Crystal record: AlWCP (P3m1)

AlWCP was derived from AlWCN (P3m1; itself made from WN by substitution) by replacing N by P.

How was it computed?
Structure relaxed by PBEsol in the program VASP. Relaxed separately: the machine-learned potential PET-OMAD-S.

Computing times, on virtual CPUs of a shared server
Method | k-points | One run
PBEsol (VASP) | 15×15×7 | 64 s on 1 CPU
r2SCAN (VASP) | 15×15×7 | 4.1 min on 1 CPU
PET-OMAD-S | n/a | under 1 s on 1 CPU
One run is the wall time to compute the 4-atom cell from scratch, at fixed geometry with those k-points, plus any analysis of its bands, orbitals and charges, which differs between methods.

The formation energy's elemental references include diamond-cubic C and orthorhombic P. The plasma energy is the unscreened one, from the bands' slopes on the Fermi surface, which was sampled on a fine grid of its own, and not on the k-mesh. It is not the plasmon's energy, which is shifted by transitions between bands. Among metals that have been measured, Drude fits to optical data mostly come within 10% of such values for simple and noble metals. They are up to about 40% lower for transition metals and their compounds, and lower still for strongly correlated ones. The mean over directions is a root mean square, and can be far from the value in any one direction: here the values in the basal plane and along c differ by a factor of up to 1.7. Spin-orbit coupling can matter with W: in tests on metals with 5d elements, it lowered the plasma energy by 5% typically and 17% at most. The product ρλ of resistivity and mean free path follows from the Fermi surface alone, which was sampled on a fine grid of its own, and not on the k-mesh. It assumes one mean free path λ for all electrons, and gives neither ρ nor λ by itself. The smaller it is, the less resistivity a thin film's or wire's surfaces add. As a guide to real films it is rough: among metals that have been measured, fits to resistivity against thickness match it for some, and are larger for most, at times tenfold. The mean over directions is a harmonic one, and can be far from the value in any one direction: here the values in the basal plane and along c differ by a factor of up to 2.8. Spin-orbit coupling can matter with W: in tests on W and Pt, it raised ρλ by 10 to 25%.

Where are the atoms?
Trigonal, P3m1 (No. 156), with a = 3.584 Å, c = 5.393 Å
C 1c (2/3, 1/3, 0.450)
P 1b (1/3, 2/3, 0.012)
Al 1c (2/3, 1/3, 0.825)
W 1b (1/3, 2/3, 0.462)

What is known of its stability?
At 0 K, PBEsol finds no imaginary vibration at the zone centre, though PET-OMAD-S finds it unstable, with imaginary vibration in a supercell of 32 atoms (down to 61i cm⁻¹). In PBEsol it is unstable against its elements.

What does the calculation predict?
Method | Formation energy (eV/atom) | Volume per atom (Å³) | Drude plasma energy (mean over directions), in eV | Resistivity times mean free path, ρλ (mean over directions), in 10⁻¹⁶ Ω m²
PBEsol | 0.231 | 14.99 | 6.02 | 9.0
PET-OMAD-S | n/a | 15.25 | n/a | n/a

It has no band gap in PBEsol, and the states at the Fermi level are mainly W d.